Relaxed structures: SnGe3

In SnGe3, every Sn atom was replaced by Si or Pb. Each began in the structure of SnGe3, and the atoms and the lattice relaxed within its symmetry.

SiGe3 (P3m1), relaxed in PBEsol:
{"group": "P3m1", "cell": {"a": 3.955, "c": 12.988}, "sites": [["Ge", "1a", 0, 0, 0.095], ["Ge", "1a", 0, 0, 0.4069], ["Ge", "1a", 0, 0, 0.9068], ["Ge", "1b", "1/3", "2/3", 0.1602], ["Ge", "1c", "2/3", "1/3", 0.6516], ["Ge", "1c", "2/3", "1/3", 0.842], ["Si", "1a", 0, 0, 0.5915], ["Si", "1b", "1/3", "2/3", 0.3462]]}

PbGe3 (P3m1), relaxed in PBEsol:
{"group": "P3m1", "cell": {"a": 4.218, "c": 14.021}, "sites": [["Ge", "1a", 0, 0, 0.0832], ["Ge", "1a", 0, 0, 0.4087], ["Ge", "1a", 0, 0, 0.9077], ["Ge", "1b", "1/3", "2/3", 0.1358], ["Ge", "1c", "2/3", "1/3", 0.6776], ["Ge", "1c", "2/3", "1/3", 0.8545], ["Pb", "1a", 0, 0, 0.6005], ["Pb", "1b", "1/3", "2/3", 0.3321]]}

PbGe3 (P3m1), held on the lattice of SnGe3, relaxed in PBEsol:
{"group": "P3m1", "cell": {"a": 4.164, "c": 13.687}, "sites": [["Ge", "1a", 0, 0, 0.0842], ["Ge", "1a", 0, 0, 0.4081], ["Ge", "1a", 0, 0, 0.9072], ["Ge", "1b", "1/3", "2/3", 0.135], ["Ge", "1c", "2/3", "1/3", 0.6775], ["Ge", "1c", "2/3", "1/3", 0.8556], ["Pb", "1a", 0, 0, 0.6006], ["Pb", "1b", "1/3", "2/3", 0.3316]]}
